Computed properties of PtMnO2 (R-3m)

This crystal was derived from PtCoO2 (R-3m) by replacing Co by Mn.

We optimised the atoms and lattice with plane-wave r2SCAN in VASP, keeping the symmetry. For comparison we relaxed it with PBEsol (VASP).

Computing times, on virtual CPUs of a shared Intel Xeon server
Method | k-points | One run
r2SCAN (VASP) | 15×15×15 | not given
r2SCAN (GPAW) | 15×15×15 | 23 min on 8 CPUs
PBEsol (VASP) | 15×15×15 | not given
RPA@r2SCAN (VASP) | n/a | not given
PBEsol+DMFT (w2dynamics) | 18×18×18 | not given
One run is the wall time to compute the 4-atom cell from scratch, at fixed geometry with those k-points, plus any analysis of its bands, orbitals and charges, which differs between methods. The RPA's time for a cell covers about twenty starts of its program, on the primitive cell and several k-meshes, which count as one run. DMFT's k-points and times are for primitive cells, which can have fewer atoms, and one run covers its bands and all the iterations of its loop.

A machine-learned potential finds that this structure, once disturbed, distorts and gains at least 14 meV per atom. r2SCAN tends to overstate a metal's moments. r2SCAN often misses the gap of magnetic compounds like this one. The formation energy's elemental references include antiferromagnetic fcc Mn. The density of states is a broadened average over interpolated bands, and can be 20% or more from the value at the Fermi level itself. Bulk PtMnO2 was computed with parallel spins. At its relaxed geometry under PBEsol, the lower of two antiparallel starts ends about 25 meV per magnetic atom higher, and no other order was tried. That test may not hold for r2SCAN, which finds much larger moments.

The crystal is trigonal (R-3m). Its primitive cell in POSCAR format:
PtMnO2
1.0
2.9722 0 0
-1.4861 -2.574 0
0 1.716 -6.0601
O Mn Pt
2 1 1
Direct
0.6102 0.2204 0.8305
0.3898 0.7796 0.1695
0 0 0
0.5 0 0.5

At 0 K, PBEsol finds no imaginary vibration at the zone centre, though the machine-learned potential SevenNet-0 finds it unstable, with imaginary vibration at the zone centre (down to 309i cm⁻¹). The RPA's numerical error is about 5 meV per atom in a crystal with a clear gap and 15 in one without (40 in a magnetic metal), or at times three times that, so it doesn't resolve smaller differences. Its formation energies count from magnetic elements whose own energies can be 0.1 to 0.2 eV per atom off. In RPA@r2SCAN (VASP), at the r2SCAN geometry, this crystal's formation energy from the elements is −1.281 eV/atom.

Property | r2SCAN | PBEsol
Formation energy (eV/atom) | −1.414 | n/a
Spin moment per atom (μB) | 0.97 | 0.48
Volume per atom (Å³) | 11.59 | n/a
Density of states at E_F (states/eV per atom) | 0.45 | 0.44

It has no band gap in r2SCAN, and the states at the Fermi level are mainly Mn d and Pt d. Dynamical mean-field theory (PBEsol+DMFT in w2dynamics; U = 6.8 eV and J = 0.76 eV on Mn d; a static U of 8 eV on O p) describes the paramagnet at 600 K. Such results depend on U and J, and some true Mott insulators stay metals. The paramagnet is a metal whose carriers scatter strongly off the large moments of Mn, so no mass enhancement is given. It has unscreened d moments of up to 3.9 μB.